Relaxed structures: BiSb3Te6

Films of BiSb3Te6 with (010) faces were cut to different thicknesses. Each has the bulk's composition, and bare surfaces. Indices refer to the conventional cell of the ordered crystal (P21/m). The in-plane lattice was held at the bulk's, and all atoms relaxed.

The (010) surface of BiSb3Te6 (P21/m), 4.3 Å film, relaxed in PBEsol:
20
Lattice="13.0569 -0.0028 0 -3.9089 11.942 0 0 0 15.1301" pbc="T T F"
Te 4.359 11.648 6.238
Sb -1.208 4.057 6.295
Te 2.709 3.332 6.361
Te 3.103 7.386 6.396
Te 9.311 6.739 6.488
Te 12.542 1.32 6.69
Sb 6.462 6.626 6.839
Bi 5.458 2.335 6.956
Sb -0.998 11.134 7.104
Te 9.372 3.522 7.467
Te -0.224 8.417 7.663
Sb 10.146 0.805 8.026
Bi 3.69 9.605 8.174
Sb 2.686 5.313 8.291
Te -3.394 10.62 8.44
Te -0.163 5.2 8.642
Te 6.045 4.554 8.734
Sb 10.356 7.882 8.836
Te 6.439 8.607 8.769
Te 4.789 0.291 8.892

The (010) surface of BiSb3Te6 (P21/m), 6.4 Å film, relaxed in PBEsol:
30
Lattice="13.0569 -0.0028 0 -3.9089 11.942 0 0 0 17.2602" pbc="T T F"
Te -1.879 9.303 5.414
Te 12.104 1.243 5.809
Sb 11.553 3.963 6.313
Sb 1.696 0.213 6.396
Te 9.812 7.119 6.494
Te 3.355 7.286 6.509
Te 3.147 2.805 6.624
Sb 6.103 7.015 6.591
Te 4.697 11.751 6.613
Bi 5.764 1.307 7.118
Sb 10.513 0.578 8.63
Te 9.832 3.425 8.63
Te 0.148 4.825 8.63
Sb 3.114 5.025 8.63
Te 6.358 5.015 8.63
Sb -1.702 8.133 8.63
Te 6.658 8.963 8.63
Bi 3.677 9.698 8.63
Te -3.233 10.722 8.63
Te 0.727 11.011 8.63
Bi 5.764 1.307 10.143
Te 3.147 2.805 10.636
Te 4.697 11.751 10.648
Sb 6.103 7.015 10.669
Te 9.812 7.119 10.766
Te 3.355 7.286 10.751
Sb 1.696 0.213 10.864
Sb 11.553 3.963 10.947
Te 12.104 1.243 11.451
Te -1.879 9.303 11.846

The (010) surface of BiSb3Te6 (P21/m), 8.5 Å film, relaxed in PBEsol:
40
Lattice="13.0569 -0.0028 0 -3.9089 11.942 0 0 0 19.3904" pbc="T T F"
Te 3.211 11.436 5.83
Te 4.135 2.722 6.172
Te 3.59 7.022 6.257
Sb -1.485 4.561 6.481
Te 0.156 8.764 6.583
Te 9.838 6.83 6.759
Te 0.779 1.914 6.99
Sb 6.376 7.051 7.003
Sb -1.12 11.622 7.085
Bi 6.359 1.607 7.662
Te 9.695 2.836 7.672
Bi 2.787 9.399 7.849
Sb 11.598 0.716 8.179
Sb 3.406 4.622 8.302
Te -3.162 10.247 8.6
Te 0.008 5.09 8.789
Sb -1.409 7.727 8.795
Te 6.013 9.204 8.773
Te 6.235 4.949 8.913
Te 0.676 11.808 9.318
Te 8.472 0.131 10.072
Te 2.913 6.99 10.477
Te 3.135 2.735 10.618
Sb 10.557 4.212 10.595
Te 9.14 6.849 10.601
Te 12.31 1.692 10.79
Sb 5.742 7.317 11.089
Sb -2.45 11.224 11.211
Bi 6.361 2.54 11.541
Te -0.547 9.103 11.718
Bi 2.789 10.332 11.729
Sb 10.268 0.317 12.305
Sb 2.772 4.888 12.388
Te 8.369 10.025 12.401
Te -0.69 5.109 12.631
Te 8.992 3.176 12.808
Sb 10.633 7.378 12.91
Te 5.558 4.917 13.133
Te 5.013 9.218 13.218
Te 5.937 0.503 13.56
